Relaxed structures: Mo2S3Se

In Mo2S3Se, one Se atom in 6 was replaced by Cl or I. All runs used one cell of 36 atoms, in which the atoms and the lattice relaxed.

Mo2S3Se (P-3m1), relaxed in PBE+D3(BJ) (GPAW):
{"group": "P-3m1", "cell": {"a": 3.179, "c": 24.453}, "sites": [["Mo", "2d", "1/3", "2/3", 0.1229], ["Mo", "2d", "1/3", "2/3", 0.6222], ["S", "2d", "1/3", "2/3", 0.4409], ["S", "2d", "1/3", "2/3", 0.8134], ["S", "2d", "1/3", "2/3", 0.9407], ["Se", "2d", "1/3", "2/3", 0.3074]]}

Cl substituting for Se in Mo2S3Se (P-3m1), 1 in 6, spin-polarized, relaxed in PBE+D3(BJ) (GPAW):
{"group": "P31m", "cell": {"a": 5.492, "c": 24.406}, "sites": [["Cl", "1a", 0, 0, 0.6906], ["Mo", "1a", 0, 0, 0.3781], ["Mo", "1a", 0, 0, 0.8765], ["Mo", "2b", "1/3", "2/3", 0.3782], ["Mo", "2b", "1/3", "2/3", 0.8764], ["Mo", "3c", 0, 0.6633, 0.6227], ["Mo", "3c", 0, 0.6667, 0.1227], ["S", "1a", 0, 0, 0.0588], ["S", "1a", 0, 0, 0.1866], ["S", "1a", 0, 0, 0.5599], ["S", "2b", "1/3", "2/3", 0.0588], ["S", "2b", "1/3", "2/3", 0.1866], ["S", "2b", "1/3", "2/3", 0.5591], ["S", "3c", 0, 0.6666, 0.9404], ["S", "3c", 0, 0.6668, 0.4415], ["S", "3c", 0, 0.6669, 0.8124], ["Se", "2b", "1/3", "2/3", 0.6947], ["Se", "3c", 0, 0.6666, 0.3075]]}

I substituting for Se in Mo2S3Se (P-3m1), 1 in 6, spin-polarized, relaxed in PBE+D3(BJ) (GPAW):
{"group": "P31m", "cell": {"a": 5.513, "c": 24.632}, "sites": [["I", "1a", 0, 0, 0.7014], ["Mo", "1a", 0, 0, 0.3763], ["Mo", "1a", 0, 0, 0.8797], ["Mo", "2b", "1/3", "2/3", 0.3764], ["Mo", "2b", "1/3", "2/3", 0.88], ["Mo", "3c", 0, 0.6604, 0.6185], ["Mo", "3c", 0, 0.6668, 0.1235], ["S", "1a", 0, 0, 0.0603], ["S", "1a", 0, 0, 0.1867], ["S", "1a", 0, 0, 0.5575], ["S", "2b", "1/3", "2/3", 0.0604], ["S", "2b", "1/3", "2/3", 0.1867], ["S", "2b", "1/3", "2/3", 0.5553], ["S", "3c", 0, 0.6649, 0.8166], ["S", "3c", 0, 0.6669, 0.4389], ["S", "3c", 0, 0.6671, 0.9431], ["Se", "2b", "1/3", "2/3", 0.6897], ["Se", "3c", 0, 0.6666, 0.3065]]}
